Relaxed structures: Pb3S2Se

The amount of In in Pb3S2Se was varied, by putting it in place of one Pb atom (site 2 of 4) in cells of 24 and 12 atoms. In each cell the atoms and the lattice relaxed.

In substituting for Pb (site 2 of 4) in Pb3S2Se (Cmmm), 8.33% In, relaxed in PBE (VASP):
24
Lattice="1.9765 0.0687 -8.3495 0.0141 8.5805 -0.0167 8.3622 -2.1518 4.1672" pbc="T T T"
Pb 2.124 0.06 -8.063
Pb 2.071 4.413 -8.126
S 1.521 2.1 -5.893
Se 1.513 6.537 -5.905
Pb 4.545 2.258 -5.342
Pb 4.521 6.527 -5.331
S 7.423 2.148 -4.552
Se 7.476 6.471 -4.58
In 1.114 0.15 -3.996
Pb 1.137 4.339 -3.874
S 3.909 -0.014 -3.171
S 4.001 4.296 -3.175
Pb 6.994 0.091 -2.552
Pb 6.898 4.339 -2.528
Se 0.551 2.067 -1.864
S 0.564 6.388 -1.753
Pb 3.527 2.198 -1.152
Pb 3.569 6.518 -1.178
Se 6.482 2.144 -0.399
S 6.491 6.416 -0.386
S 3.007 -0.033 1.004
S 2.993 4.24 1.013
Pb 5.906 0.002 1.643
Pb 6.051 4.365 1.605

In substituting for Pb (site 2 of 4) in Pb3S2Se (Cmmm), 16.7% In, relaxed in PBE (VASP):
12
Lattice="-0.9794 -4.2971 4.1588 0.9749 -4.2286 -4.1396 9.3417 2.1485 0.0052" pbc="T T T"
Pb 1.12 -4.231 -3.838
S 3.984 -4.231 -3.164
Pb 6.875 -4.231 -2.483
Se 0.526 -6.379 -1.784
S 0.554 -2.116 -1.787
Pb 3.5 -6.379 -1.083
Pb 3.523 -2.116 -1.088
Se 6.463 -6.379 -0.385
S 6.489 -2.116 -0.389
In 0.089 -4.265 0.298
S 2.919 -4.265 0.965
Pb 6.029 -4.265 1.697
